Relaxed structures: SnSi3Ge4

In SnSi3Ge4, one Ge atom in 16 (site 1 of 4) was replaced by C or Bi. All runs used one cell of 32 atoms, in which the atoms and the lattice relaxed.

SnSi3Ge4 (P1), relaxed in r2SCAN (VASP):
32
Lattice="-6.6624 -6.0194 -0.003 -5.4577 2.0104 -6.8717 7.8703 -2.0061 -6.86" pbc="T T T"
Si -4.228 -6.016 -13.693
Ge -3.596 -4.008 -12.444
Si -1.211 -4.01 -12.016
Ge -0.565 -2.003 -10.853
Si -4.881 -4.011 -10.351
Si 1.782 -2.005 -10.347
Ge -4.416 -6.017 -9.042
Ge 2.247 -4.012 -9.038
Ge -4.417 -2.003 -9.044
Sn -1.83 -6.017 -8.584
Sn -8.494 -4.008 -8.59
Sn -1.83 -2.003 -8.586
Ge -1.139 -4.008 -7.138
Ge -7.803 -2 -7.144
Ge 5.524 -2.003 -7.134
Ge -1.14 0.005 -7.139
Si -5.434 -6.018 -6.827
Si 1.229 -4.012 -6.823
Si -5.435 -2.004 -6.828
Ge -4.803 -4.01 -5.578
Ge 1.86 -2.005 -5.574
Ge -4.803 0.003 -5.58
Si -2.418 0.001 -5.151
Si -2.417 -4.012 -5.15
Si 4.246 -2.007 -5.145
Ge -1.771 -6.019 -3.986
Ge -8.435 -4.011 -3.992
Ge -1.771 -2.005 -3.988
Si -6.087 -4.013 -3.485
Si 0.576 -2.008 -3.481
Ge -5.622 -6.019 -2.177
Sn -3.037 -2.005 -1.72

SnSi3Ge4 (P1), relaxed in PBEsol (GPAW):
32
Lattice="-6.6659 -6.025 -0.0015 -5.4602 2.0137 -6.873 7.8761 -2.008 -6.8627" pbc="T T T"
Si -4.226 -6.021 -13.695
Ge -3.598 -4.012 -12.447
Si -1.212 -4.011 -12.016
Ge -0.565 -2.002 -10.852
Si -4.878 -4.014 -10.353
Si 1.789 -2.007 -10.35
Ge -4.414 -6.022 -9.044
Ge 2.253 -4.015 -9.041
Ge -4.415 -2.004 -9.046
Sn -1.83 -6.022 -8.587
Sn -8.498 -4.012 -8.592
Sn -1.831 -2.005 -8.588
Ge -1.141 -4.012 -7.144
Ge -7.809 -2.001 -7.149
Ge 5.526 -2.005 -7.141
Ge -1.142 0.006 -7.146
Si -5.434 -6.024 -6.828
Si 1.233 -4.017 -6.824
Si -5.435 -2.006 -6.829
Ge -4.806 -4.015 -5.579
Ge 1.861 -2.008 -5.576
Ge -4.807 0.003 -5.581
Si -2.42 -4.014 -5.148
Si 4.247 -2.007 -5.145
Si -2.421 0.004 -5.15
Ge -1.772 -6.023 -3.982
Ge -8.44 -4.012 -3.988
Ge -1.773 -2.005 -3.984
Si -6.086 -4.016 -3.485
Si 0.581 -2.009 -3.482
Ge -5.622 -6.025 -2.176
Sn -3.039 -2.007 -1.72

C substituting for Ge (site 1 of 4) in SnSi3Ge4 (P1), 1 in 16, relaxed in r2SCAN (VASP):
32
Lattice="-6.5574 -5.9356 -0.0026 -5.3708 1.9819 -6.7849 7.7456 -1.9769 -6.7736" pbc="T T T"
Ge -3.552 -3.945 -12.305
Si -1.194 -3.948 -11.871
Ge -0.518 -1.976 -10.717
Si -4.837 -3.907 -10.239
Si 1.795 -1.945 -10.167
Ge 2.233 -4.015 -8.988
Ge -4.341 -5.846 -8.867
Ge -4.326 -2.013 -8.825
Sn -1.74 -5.907 -8.537
Sn -8.407 -3.986 -8.471
Sn -1.734 -1.94 -8.46
Ge -1.235 -3.952 -6.991
Ge -7.6 -2.046 -7.012
Ge 5.418 -1.949 -7.04
Ge -1.015 0.047 -6.995
Si 1.149 -3.938 -6.768
Si -5.231 -5.633 -6.546
Si -5.254 -2.281 -6.54
C -4.726 -3.957 -5.501
Ge 1.821 -1.917 -5.493
Ge -4.721 -0.062 -5.511
Si -2.752 -3.961 -5.139
Si 4.174 -1.972 -5.054
Si -2.373 0.002 -5.086
Ge -1.834 -5.872 -3.955
Ge -8.201 -3.948 -4.009
Ge -1.853 -2.038 -3.971
Si -5.803 -3.957 -3.765
Si 0.495 -2.059 -3.431
Ge -5.571 -5.923 -2.279
Sn -2.951 -2.012 -1.645
Si 0.018 -0.013 -0.024

C substituting for Ge (site 1 of 4) in SnSi3Ge4 (P1), 1 in 16, relaxed in PBEsol (GPAW):
32
Lattice="-6.56 -5.9368 0.0011 -5.3698 1.983 -6.7913 7.7504 -1.975 -6.7841" pbc="T T T"
Ge -3.557 -3.942 -12.32
Si -1.196 -3.946 -11.889
Ge -0.506 -1.977 -10.728
Si -4.833 -3.902 -10.247
Si 1.814 -1.943 -10.175
Ge 2.236 -4.024 -8.999
Ge -4.335 -5.84 -8.866
Ge -4.317 -2.012 -8.818
Sn -1.734 -5.898 -8.559
Sn -8.419 -3.989 -8.481
Sn -1.724 -1.935 -8.472
Ge 5.414 -1.937 -7.052
Ge -1.243 -3.949 -6.991
Ge -7.594 -2.051 -7.021
Ge -1.001 0.053 -7.001
Si 1.148 -3.934 -6.777
Si -5.214 -5.62 -6.538
Si -5.243 -2.295 -6.534
C -4.725 -3.957 -5.5
Ge 1.814 -1.912 -5.5
Ge -4.729 -0.066 -5.523
Si -2.77 -3.962 -5.143
Si 4.171 -1.97 -5.057
Si -2.377 -0.001 -5.095
Ge -1.837 -5.865 -3.952
Ge -8.192 -3.948 -4.014
Ge -1.859 -2.045 -3.973
Si -5.789 -3.957 -3.781
Si 0.495 -2.069 -3.434
Ge -5.583 -5.921 -2.288
Sn -2.953 -2.013 -1.644
Si 0.018 -0.014 -0.03

Bi substituting for Ge (site 1 of 4) in SnSi3Ge4 (P1), 1 in 16, relaxed in r2SCAN (VASP):
32
Lattice="-6.7268 -6.0676 -0.0068 -5.4965 2.0068 -6.9252 7.9441 -2.0238 -6.934" pbc="T T T"
Si -4.253 -6.076 -13.791
Ge -3.616 -4.065 -12.553
Si -1.214 -4.053 -12.124
Ge -0.571 -2.032 -10.955
Si 1.789 -2.05 -10.468
Si -4.905 -4.08 -10.45
Ge -4.453 -6.118 -9.171
Ge -4.46 -2.029 -9.184
Ge 2.263 -4.017 -9.094
Sn -8.549 -4.042 -8.674
Sn -1.869 -2.045 -8.682
Sn -1.868 -6.087 -8.643
Ge -1.086 -4.049 -7.247
Ge -7.905 -2.013 -7.214
Ge 5.594 -2.037 -7.207
Ge -1.197 -0.025 -7.226
Si -5.538 -1.837 -7.021
Si 1.168 -0.204 -7.021
Si 1.273 -4.054 -6.879
Bi -4.844 -4.057 -5.627
Ge 1.885 -2.059 -5.625
Ge -4.841 0.015 -5.614
Si -2.188 -4.043 -5.166
Si 4.293 -2.026 -5.217
Si -2.432 -0.01 -5.196
Ge -1.749 -6.106 -4.019
Ge -8.561 -4.054 -4.002
Ge -1.732 -1.995 -4.001
Si 0.613 -1.99 -3.52
Si -6.272 -4.049 -3.304
Ge -5.667 -6.089 -2.134
Sn -3.075 -2.009 -1.756

Bi substituting for Ge (site 1 of 4) in SnSi3Ge4 (P1), 1 in 16, relaxed in PBEsol (GPAW):
32
Lattice="-6.7229 -6.0779 -0.0149 -5.5045 2.0135 -6.9129 7.9485 -2.0466 -6.9206" pbc="T T T"
Si -4.249 -6.097 -13.773
Ge -3.62 -4.083 -12.538
Si -1.221 -4.077 -12.101
Ge -0.575 -2.049 -10.935
Si -4.904 -4.092 -10.435
Si 1.79 -2.064 -10.45
Ge -4.441 -6.136 -9.167
Ge -4.459 -2.036 -9.173
Ge 2.274 -4.036 -9.084
Sn -8.55 -4.055 -8.666
Sn -1.872 -2.059 -8.667
Sn -1.862 -6.119 -8.633
Ge -1.093 -4.071 -7.247
Ge 5.597 -2.064 -7.2
Ge -7.913 -2.022 -7.209
Ge -1.201 -0.033 -7.221
Si -5.539 -1.839 -7.005
Si 1.174 -0.204 -7.001
Si 1.273 -4.074 -6.866
Bi -4.846 -4.064 -5.628
Ge 1.885 -2.073 -5.616
Ge -4.843 0.022 -5.604
Si -2.201 -4.062 -5.157
Si 4.29 -2.047 -5.208
Si -2.437 -0.015 -5.184
Ge -1.747 -6.133 -4.017
Ge -8.563 -4.062 -4.003
Ge -1.736 -2.004 -3.991
Si 0.618 -1.997 -3.513
Si -6.262 -4.05 -3.311
Ge -5.654 -6.1 -2.144
Sn -3.075 -2.019 -1.752
